Relaxed structures: CdZn3Se3Te

In CdZn3Se3Te, every Cd atom was replaced by Ca or Hg. Each began in the structure of CdZn3Se3Te, and the atoms and the lattice relaxed within its symmetry.

CdZn3Se3Te (R3m), relaxed in PBEsol (VASP):
{"group": "R3m", "cell": {"a": 4.139, "c": 40.698}, "sites": [["Cd", "3a", 0, 0, 0.7475], ["Se", "3a", 0, 0, 0.0556], ["Se", "3a", 0, 0, 0.3112], ["Se", "3a", 0, 0, 0.5664], ["Te", "3a", 0, 0, 0.8159], ["Zn", "3a", 0, 0, 0.2511], ["Zn", "3a", 0, 0, 0.5066], ["Zn", "3a", 0, 0, 0.9957]]}

HgZn3Se3Te (R3m), relaxed in mBEEF (VASP):
{"group": "R3m", "cell": {"a": 4.196, "c": 41.069}, "sites": [["Hg", "3a", 0, 0, 0.7487], ["Se", "3a", 0, 0, 0.0563], ["Se", "3a", 0, 0, 0.3114], ["Se", "3a", 0, 0, 0.5654], ["Te", "3a", 0, 0, 0.8156], ["Zn", "3a", 0, 0, 0.2513], ["Zn", "3a", 0, 0, 0.5048], ["Zn", "3a", 0, 0, 0.9964]]}
